LiY2Zn8In (Pmmm)

The starting structure is that of LiYGa4 (P-6m2), with Ga replaced by Zn and half of the Li replaced by In in one ordered arrangement.

Method
PBE: plane-wave DFT (VASP), gave the structure
PET-MAD-S 1.6: machine-learned potential, relaxed for itself

Computing times, on virtual CPUs of a shared server
Method | k-points | One run
PBE (VASP) | 7×5×4 | 2.6 min on 8 CPUs
r2SCAN (VASP) | 7×5×4 | 8.6 min on 16 CPUs
PET-MAD-S 1.6 | n/a | under 1 s on 1 CPU
One run is the wall time to compute the 12-atom cell from scratch, at fixed geometry with those k-points, plus any analysis of its bands, orbitals and charges, which differs between methods.

The density of states is a broadened average over interpolated bands, and can be 20% or more from the value at the Fermi level itself.

Structure
The crystal is orthorhombic (Pmmm). Its primitive cell in extended XYZ format, in Å:
12
Lattice="4.4267 0 0 0 6.5582 0 0 0 7.6999" pbc="T T T"
Li 0 3.279 0
Zn 2.213 1.791 1.252
Zn 0 4.855 2.528
Zn 2.213 4.768 1.252
Zn 0 1.704 2.528
Zn 0 1.704 5.172
Zn 2.213 4.768 6.448
Zn 0 4.855 5.172
Zn 2.213 1.791 6.448
Y 0 0 0
Y 2.213 0 3.85
In 2.213 3.279 3.85

Stability
At 0 K, PET-MAD-S 1.6 finds no imaginary vibration in a supercell of 48 atoms.

Properties
Formation energy (eV/atom): PBE gives −0.273, PET-MAD-S 1.6 gives −0.347
Volume per atom (Å³): PBE gives 18.63, PET-MAD-S 1.6 gives 17.96
Bulk modulus (GPa): PET-MAD-S 1.6 gives 69
Density of states within 0.4 eV of E_F (states/eV per atom): PBE gives 0.47

It has no band gap in PBE, and the states at the Fermi level are mainly Y d and Zn p.